Relaxed structures: Mg14YMn

One point defect at a time was put into Mg14YMn: Mn-on-Mg antisite (next to 12 Mg); Mg vacancy (next to 10 Mg and 2 Y); Y-on-Mg antisite (next to 10 Mg, 1 Mn and 1 Y). The perfect cell has 32 atoms. Its lattice was held, and the atoms relaxed.

Mg14YMn (P-6m2), spin-polarized, relaxed in PBEsol:
{"group": "P-6m2", "cell": {"a": 6.401, "c": 10.141}, "sites": [["Mg", "2h", "1/3", "2/3", 0.2397], ["Mg", "3j", 0.5062, 0.0123, 0], ["Mg", "3k", 0.005, 0.5025, 0.5], ["Mg", "6n", 0.3261, 0.163, 0.2612], ["Mn", "1b", 0, 0, 0.5], ["Y", "1a", 0, 0, 0]]}

A neutral Mn-on-Mg antisite (next to 12 Mg) in Mg14YMn (P-6m2), 32-atom cell, spin-polarized, relaxed in PBEsol:
{"group": "P3m1", "cell": {"a": 6.401, "c": 20.281}, "sites": [["Mg", "1b", "1/3", "2/3", 0.3781], ["Mg", "1b", "1/3", "2/3", 0.6193], ["Mg", "1b", "1/3", "2/3", 0.8828], ["Mg", "3d", 0.0048, 0.5024, 0.751], ["Mg", "3d", 0.0113, 0.5056, 0.2455], ["Mg", "3d", 0.325, 0.1625, 0.1302], ["Mg", "3d", 0.3264, 0.1632, 0.6304], ["Mg", "3d", 0.3268, 0.1634, 0.3666], ["Mg", "3d", 0.3286, 0.1643, 0.8716], ["Mg", "3d", 0.5013, 0.0026, 0.0057], ["Mg", "3d", 0.5062, 0.0124, 0.4985], ["Mn", "1a", 0, 0, 0.2489], ["Mn", "1a", 0, 0, 0.7511], ["Mn", "1b", "1/3", "2/3", 0.1217], ["Y", "1a", 0, 0, 0.0004], ["Y", "1a", 0, 0, 0.4989]]}

A neutral Mg vacancy (next to 10 Mg and 2 Y) in Mg14YMn (P-6m2), 32-atom cell, spin-polarized, relaxed in PBEsol:
31
Lattice="6.4014 0 0 -3.2007 5.5438 0 0 0 20.2811" pbc="T T T"
Y 1.232 1.223 0.011
Mg 4.499 2.772 0.011
Mg 1.474 4.746 0.011
Mg -0.129 3.647 2.386
Mg 2.995 3.692 2.547
Mg 4.703 0.919 2.558
Mg 1.415 0.783 3.026
Mg 4.704 2.817 5.032
Mg 1.493 2.826 5.134
Mg 0.019 5.494 5.135
Mn 3.007 5.489 5.159
Mg 1.491 0.9 7.492
Mg 4.755 0.935 7.529
Mg 3.12 3.737 7.531
Mg -0.079 3.701 7.73
Y 6.347 0.038 10.152
Mg 3.144 0.091 10.152
Mg 1.603 2.769 10.152
Mg 4.669 2.762 10.152
Mg -0.079 3.701 12.574
Mg 1.491 0.9 12.812
Mg 4.755 0.935 12.775
Mg 3.12 3.737 12.773
Mn 3.007 5.489 15.144
Mg 1.493 2.826 15.17
Mg 0.019 5.494 15.168
Mg 4.704 2.817 15.271
Mg 1.415 0.783 17.277
Mg 4.703 0.919 17.745
Mg 2.995 3.692 17.757
Mg -0.129 3.647 17.918

A neutral Y-on-Mg antisite (next to 10 Mg, 1 Mn and 1 Y) in Mg14YMn (P-6m2), 32-atom cell, spin-polarized, relaxed in PBEsol:
32
Lattice="6.4014 0 0 -3.2007 5.5438 0 0 0 20.2811" pbc="T T T"
Mg 1.798 2.658 0.097
Y -2.977 5.414 0.051
Mg -0.153 3.784 2.394
Y 4.678 0.995 2.534
Mg 1.45 0.953 2.764
Mg 3.1 3.812 2.764
Mg 3.096 0.05 5.131
Mn 6.216 0.107 5.129
Mg 4.705 2.838 5.131
Mg 1.439 2.865 5.078
Mg 1.456 0.971 7.513
Mg 3.088 3.797 7.513
Mg 4.715 0.974 7.565
Mg -0.109 3.759 7.738
Mg 1.619 2.761 10.143
Y 6.348 0.031 10.159
Mg 3.147 0.092 10.168
Mg 4.695 2.773 10.168
Mg 0.029 3.679 12.576
Mg 1.591 0.89 12.779
Mg 4.854 0.893 12.807
Mg 3.225 3.721 12.779
Mg 1.662 2.736 15.197
Mg -1.507 2.757 15.188
Mn -3.098 5.484 15.18
Mg 0.06 5.47 15.188
Mg 1.687 0.835 17.619
Mg 4.998 0.81 17.551
Mg 3.322 3.665 17.619
Mg 0.138 3.616 17.757
Mg -1.46 2.621 20.109
Mg 0.201 5.498 20.109
